Relaxed structures: Sc2PdCu

In Sc2PdCu, every Sc atom was replaced by Zr or La. Each began in the structure of Sc2PdCu, and the atoms and the lattice relaxed within its symmetry.

Sc2PdCu (P4/mmm), relaxed in r2SCAN (VASP):
{"group": "P4/mmm", "cell": {"a": 3.269, "c": 6.552}, "sites": [["Cu", "1d", 0.5, 0.5, 0.5], ["Pd", "1c", 0.5, 0.5, 0], ["Sc", "2g", 0, 0, 0.2531]]}

Sc2PdCu (P4/mmm), relaxed in PBEsol (VASP):
{"group": "P4/mmm", "cell": {"a": 3.24, "c": 6.492}, "sites": [["Cu", "1d", 0.5, 0.5, 0.5], ["Pd", "1c", 0.5, 0.5, 0], ["Sc", "2g", 0, 0, 0.2532]]}

Sc2PdCu (P4/mmm), relaxed in WC (GPAW):
{"group": "P4/mmm", "cell": {"a": 3.25, "c": 6.463}, "sites": [["Cu", "1d", 0.5, 0.5, 0.5], ["Pd", "1c", 0.5, 0.5, 0], ["Sc", "2g", 0, 0, 0.2538]]}

Sc2PdCu (P4/mmm), relaxed in MS-PBEl (VASP):
{"group": "P4/mmm", "cell": {"a": 3.28, "c": 6.581}, "sites": [["Cu", "1d", 0.5, 0.5, 0.5], ["Pd", "1c", 0.5, 0.5, 0], ["Sc", "2g", 0, 0, 0.2521]]}

Zr2PdCu (P4/mmm), unstable to distortion according to a learned potential, relaxed in PBEsol (VASP):
{"group": "P4/mmm", "cell": {"a": 3.32, "c": 6.324}, "sites": [["Cu", "1d", 0.5, 0.5, 0.5], ["Pd", "1c", 0.5, 0.5, 0], ["Zr", "2g", 0, 0, 0.2569]]}

Zr2PdCu (P4/mmm), unstable to distortion according to a learned potential, relaxed in WC (GPAW):
{"group": "P4/mmm", "cell": {"a": 3.321, "c": 6.342}, "sites": [["Cu", "1d", 0.5, 0.5, 0.5], ["Pd", "1c", 0.5, 0.5, 0], ["Zr", "2g", 0, 0, 0.257]]}

Zr2PdCu (P4/mmm), unstable to distortion according to a learned potential, relaxed in MS-PBEl (VASP):
{"group": "P4/mmm", "cell": {"a": 3.34, "c": 6.408}, "sites": [["Cu", "1d", 0.5, 0.5, 0.5], ["Pd", "1c", 0.5, 0.5, 0], ["Zr", "2g", 0, 0, 0.2566]]}

La2PdCu (P4/mmm), unstable to distortion according to a learned potential, relaxed in PBEsol (VASP):
{"group": "P4/mmm", "cell": {"a": 3.629, "c": 7.091}, "sites": [["Cu", "1d", 0.5, 0.5, 0.5], ["La", "2g", 0, 0, 0.2516], ["Pd", "1c", 0.5, 0.5, 0]]}

La2PdCu (P4/mmm), unstable to distortion according to a learned potential, relaxed in MS-PBEl (VASP):
{"group": "P4/mmm", "cell": {"a": 3.67, "c": 7.228}, "sites": [["Cu", "1d", 0.5, 0.5, 0.5], ["La", "2g", 0, 0, 0.2508], ["Pd", "1c", 0.5, 0.5, 0]]}
